Relaxed structures: SrCu2GeS4

A uniaxial stress strained SrCu2GeS4 along [11-20]. Positive strain is tensile. The atoms and the rest of the lattice relaxed, so that the only stress is the imposed one.

SrCu2GeS4 (P3221), relaxed in HSE06 (VASP):
{"group": "P3_221", "cell": {"a": 6.152, "c": 15.276}, "sites": [["Cu", "6c", 0.0776, 0.4183, 0.0777], ["Ge", "3a", 0, 0.2839, "1/3"], ["S", "6c", 0.0343, 0.5206, 0.4473], ["S", "6c", 0.0986, 0.7654, 0.0031], ["Sr", "3b", 0, 0.4481, "5/6"]]}

SrCu2GeS4 (P3221), relaxed in PBEsol (Quantum ESPRESSO):
{"group": "P3_221", "cell": {"a": 6.08, "c": 15.057}, "sites": [["Cu", "6c", 0.0744, 0.4259, 0.0785], ["Ge", "3a", 0, 0.2877, "1/3"], ["S", "6c", 0.0349, 0.5331, 0.449], ["S", "6c", 0.105, 0.7674, 0.0018], ["Sr", "3b", 0, 0.4484, "5/6"]]}

SrCu2GeS4 (P3221), +1.5% uniaxial strain along [11-20], relaxed in HSE06 (VASP):
{"group": "C2", "cell": {"a": 10.636, "b": 6.257, "c": 15.236, "beta": 90.09}, "sites": [["Cu", "4c", 0.0385, 0.3818, 0.2439], ["Cu", "4c", 0.1699, 0.7528, 0.5768], ["Cu", "4c", 0.2106, 0.8683, 0.0887], ["Ge", "2b", 0, 0.2836, 0.5], ["Ge", "4c", 0.1416, 0.8584, 0.8332], ["S", "4c", 0.0184, 0.5021, 0.6137], ["S", "4c", 0.0495, 0.7156, 0.1698], ["S", "4c", 0.1164, 0.2119, 0.8367], ["S", "4c", 0.1667, 0.0694, 0.4974], ["S", "4c", 0.2399, 0.2769, 0.281], ["S", "4c", 0.2429, 0.72, 0.9471], ["Sr", "2a", 0, 0.4475, 0], ["Sr", "4c", 0.2239, 0.7773, 0.3332]]}

SrCu2GeS4 (P3221), +1.5% uniaxial strain along [11-20], relaxed in PBEsol (Quantum ESPRESSO):
{"group": "C2", "cell": {"a": 10.488, "b": 6.171, "c": 14.991, "beta": 90.04}, "sites": [["Cu", "4c", 0.0369, 0.3909, 0.2446], ["Cu", "4c", 0.1751, 0.7509, 0.5774], ["Cu", "4c", 0.2142, 0.8607, 0.0879], ["Ge", "2b", 0, 0.2879, 0.5], ["Ge", "4c", 0.1439, 0.8562, 0.8332], ["S", "4c", 0.0183, 0.5152, 0.6155], ["S", "4c", 0.0527, 0.714, 0.1684], ["S", "4c", 0.1155, 0.2176, 0.8352], ["S", "4c", 0.1691, 0.0654, 0.4992], ["S", "4c", 0.2333, 0.2701, 0.2829], ["S", "4c", 0.2493, 0.7126, 0.9488], ["Sr", "2a", 0, 0.4475, 0], ["Sr", "4c", 0.2236, 0.7787, 0.3332]]}

SrCu2GeS4 (P3221), +1.5% uniaxial strain along [11-20], relaxed in r2SCAN (VASP):
{"group": "C2", "cell": {"a": 10.589, "b": 6.23, "c": 15.15, "beta": 90.05}, "sites": [["Cu", "4c", 0.0372, 0.3872, 0.2444], ["Cu", "4c", 0.1734, 0.7515, 0.5773], ["Cu", "4c", 0.2127, 0.8634, 0.0882], ["Ge", "2b", 0, 0.2855, 0.5], ["Ge", "4c", 0.1428, 0.8575, 0.8332], ["S", "4c", 0.0192, 0.5083, 0.6145], ["S", "4c", 0.0511, 0.7155, 0.169], ["S", "4c", 0.1156, 0.2148, 0.8359], ["S", "4c", 0.1676, 0.0667, 0.4984], ["S", "4c", 0.2362, 0.2752, 0.2818], ["S", "4c", 0.2457, 0.7152, 0.9478], ["Sr", "2a", 0, 0.4453, 0], ["Sr", "4c", 0.2224, 0.7793, 0.3332]]}

SrCu2GeS4 (P3221), +3% uniaxial strain along [11-20], relaxed in HSE06 (VASP):
{"group": "C2", "cell": {"a": 10.59, "b": 6.35, "c": 15.166, "beta": 90.17}, "sites": [["Cu", "4c", 0.0382, 0.3839, 0.2436], ["Cu", "4c", 0.1693, 0.7537, 0.576], ["Cu", "4c", 0.2118, 0.868, 0.0884], ["Ge", "2b", 0, 0.2837, 0.5], ["Ge", "4c", 0.1414, 0.8585, 0.8331], ["S", "4c", 0.0194, 0.5014, 0.6136], ["S", "4c", 0.0499, 0.715, 0.1699], ["S", "4c", 0.1155, 0.2082, 0.837], ["S", "4c", 0.1669, 0.0706, 0.498], ["S", "4c", 0.24, 0.2789, 0.2815], ["S", "4c", 0.2431, 0.7176, 0.9469], ["Sr", "2a", 0, 0.4473, 0], ["Sr", "4c", 0.224, 0.7786, 0.3331]]}

SrCu2GeS4 (P3221), +3% uniaxial strain along [11-20], relaxed in PBEsol (Quantum ESPRESSO):
{"group": "C2", "cell": {"a": 10.448, "b": 6.262, "c": 14.925, "beta": 90.07}, "sites": [["Cu", "4c", 0.0366, 0.3929, 0.2442], ["Cu", "4c", 0.1745, 0.7521, 0.5764], ["Cu", "4c", 0.2153, 0.8601, 0.0876], ["Ge", "2b", 0, 0.2881, 0.5], ["Ge", "4c", 0.1438, 0.8563, 0.8331], ["S", "4c", 0.0193, 0.5147, 0.6153], ["S", "4c", 0.0528, 0.7131, 0.1683], ["S", "4c", 0.1147, 0.214, 0.8352], ["S", "4c", 0.1693, 0.0668, 0.5001], ["S", "4c", 0.2331, 0.2718, 0.2834], ["S", "4c", 0.2494, 0.7094, 0.9486], ["Sr", "2a", 0, 0.4462, 0], ["Sr", "4c", 0.223, 0.7818, 0.333]]}

SrCu2GeS4 (P3221), +3% uniaxial strain along [11-20], relaxed in r2SCAN (VASP):
{"group": "C2", "cell": {"a": 10.551, "b": 6.322, "c": 15.085, "beta": 90.11}, "sites": [["Cu", "4c", 0.0368, 0.3904, 0.2439], ["Cu", "4c", 0.173, 0.7522, 0.5764], ["Cu", "4c", 0.2139, 0.8624, 0.0877], ["Ge", "2b", 0, 0.2857, 0.5], ["Ge", "4c", 0.143, 0.8576, 0.8332], ["S", "4c", 0.0203, 0.5078, 0.6143], ["S", "4c", 0.051, 0.7148, 0.1688], ["S", "4c", 0.1149, 0.2113, 0.8359], ["S", "4c", 0.1678, 0.068, 0.4992], ["S", "4c", 0.236, 0.2769, 0.2823], ["S", "4c", 0.2461, 0.7124, 0.9476], ["Sr", "2a", 0, 0.4441, 0], ["Sr", "4c", 0.2219, 0.7813, 0.3331]]}

SrCu2GeS4 (P3221), +4.5% uniaxial strain along [11-20], relaxed in HSE06 (VASP):
{"group": "C2", "cell": {"a": 10.56, "b": 6.442, "c": 15.113, "beta": 90.26}, "sites": [["Cu", "4c", 0.038, 0.3859, 0.2432], ["Cu", "4c", 0.169, 0.7537, 0.5751], ["Cu", "4c", 0.2129, 0.8681, 0.0881], ["Ge", "2b", 0, 0.2831, 0.5], ["Ge", "4c", 0.1409, 0.8592, 0.833], ["S", "4c", 0.0208, 0.4998, 0.6134], ["S", "4c", 0.0504, 0.7149, 0.17], ["S", "4c", 0.1144, 0.2053, 0.8373], ["S", "4c", 0.1669, 0.0712, 0.4983], ["S", "4c", 0.2403, 0.2822, 0.282], ["S", "4c", 0.2432, 0.7162, 0.9467], ["Sr", "2a", 0, 0.4473, 0], ["Sr", "4c", 0.224, 0.7783, 0.333]]}

SrCu2GeS4 (P3221), +4.5% uniaxial strain along [11-20], relaxed in PBEsol (Quantum ESPRESSO):
{"group": "C2", "cell": {"a": 10.409, "b": 6.353, "c": 14.862, "beta": 90.1}, "sites": [["Cu", "4c", 0.0363, 0.3951, 0.2437], ["Cu", "4c", 0.1741, 0.753, 0.5754], ["Cu", "4c", 0.2164, 0.8591, 0.0873], ["Ge", "2b", 0, 0.2887, 0.5], ["Ge", "4c", 0.144, 0.856, 0.8329], ["S", "4c", 0.0203, 0.5145, 0.6152], ["S", "4c", 0.0528, 0.712, 0.1682], ["S", "4c", 0.1141, 0.2104, 0.835], ["S", "4c", 0.1697, 0.0688, 0.5013], ["S", "4c", 0.2328, 0.273, 0.284], ["S", "4c", 0.2497, 0.7061, 0.9484], ["Sr", "2a", 0, 0.4446, 0], ["Sr", "4c", 0.2221, 0.7853, 0.3329]]}

SrCu2GeS4 (P3221), +4.5% uniaxial strain along [11-20], relaxed in r2SCAN (VASP):
{"group": "C2", "cell": {"a": 10.515, "b": 6.414, "c": 15.023, "beta": 90.16}, "sites": [["Cu", "4c", 0.0365, 0.3921, 0.2435], ["Cu", "4c", 0.1724, 0.7534, 0.5756], ["Cu", "4c", 0.2148, 0.8612, 0.0875], ["Ge", "2b", 0, 0.286, 0.5], ["Ge", "4c", 0.1429, 0.8577, 0.8331], ["S", "4c", 0.0213, 0.5073, 0.6142], ["S", "4c", 0.0511, 0.7139, 0.1689], ["S", "4c", 0.114, 0.208, 0.8359], ["S", "4c", 0.168, 0.0697, 0.5], ["S", "4c", 0.236, 0.279, 0.2828], ["S", "4c", 0.2462, 0.7094, 0.9475], ["Sr", "2a", 0, 0.4432, 0], ["Sr", "4c", 0.2214, 0.7837, 0.333]]}

SrCu2GeS4 (P3221), +4.5% uniaxial strain along [11-20], other dimensions held, relaxed in HSE06 (VASP):
{"group": "C2", "cell": {"a": 10.678, "b": 6.442, "c": 15.309, "beta": 90.0}, "sites": [["Cu", "4c", 0.0386, 0.6127, 0.2568], ["Cu", "4c", 0.1711, 0.2498, 0.9237], ["Cu", "4c", 0.2142, 0.1324, 0.4117], ["Ge", "2a", 0, 0.7187, 0], ["Ge", "4c", 0.14, 0.1396, 0.6667], ["S", "4c", 0.0215, 0.5034, 0.8869], ["S", "4c", 0.0501, 0.2835, 0.3298], ["S", "4c", 0.1145, 0.7924, 0.6626], ["S", "4c", 0.1663, 0.93, 0.002], ["S", "4c", 0.2402, 0.2824, 0.5537], ["S", "4c", 0.2412, 0.7142, 0.2188], ["Sr", "2b", 0, 0.5506, 0.5], ["Sr", "4c", 0.2249, 0.225, 0.1668]]}

SrCu2GeS4 (P3221), +4.5% uniaxial strain along [11-20], other dimensions held, relaxed in PBEsol (Quantum ESPRESSO):
{"group": "C2", "cell": {"a": 10.53, "b": 6.353, "c": 15.057, "beta": 90.0}, "sites": [["Cu", "4c", 0.0367, 0.6032, 0.256], ["Cu", "4c", 0.1764, 0.2503, 0.9236], ["Cu", "4c", 0.2175, 0.1415, 0.4127], ["Ge", "2a", 0, 0.713, 0], ["Ge", "4c", 0.1431, 0.1428, 0.6669], ["S", "4c", 0.0217, 0.4885, 0.8849], ["S", "4c", 0.0527, 0.2866, 0.3319], ["S", "4c", 0.1144, 0.7869, 0.6651], ["S", "4c", 0.1691, 0.9328, 0.9991], ["S", "4c", 0.2336, 0.7226, 0.2167], ["S", "4c", 0.2471, 0.2924, 0.5518], ["Sr", "2b", 0, 0.5545, 0.5], ["Sr", "4c", 0.2227, 0.2184, 0.167]]}

SrCu2GeS4 (P3221), +4.5% uniaxial strain along [11-20], other dimensions held, relaxed in r2SCAN (VASP):
{"group": "C2", "cell": {"a": 10.632, "b": 6.414, "c": 15.212, "beta": 90.0}, "sites": [["Cu", "4c", 0.0368, 0.6066, 0.2561], ["Cu", "4c", 0.175, 0.2494, 0.9233], ["Cu", "4c", 0.2161, 0.1395, 0.4123], ["Ge", "2a", 0, 0.7146, 0], ["Ge", "4c", 0.1422, 0.1418, 0.6668], ["S", "4c", 0.0223, 0.4947, 0.886], ["S", "4c", 0.0509, 0.2852, 0.3311], ["S", "4c", 0.1143, 0.7902, 0.6642], ["S", "4c", 0.1674, 0.9308, 0.0004], ["S", "4c", 0.2365, 0.7181, 0.2179], ["S", "4c", 0.2439, 0.2891, 0.5528], ["Sr", "2b", 0, 0.5558, 0.5], ["Sr", "4c", 0.2218, 0.2193, 0.1668]]}
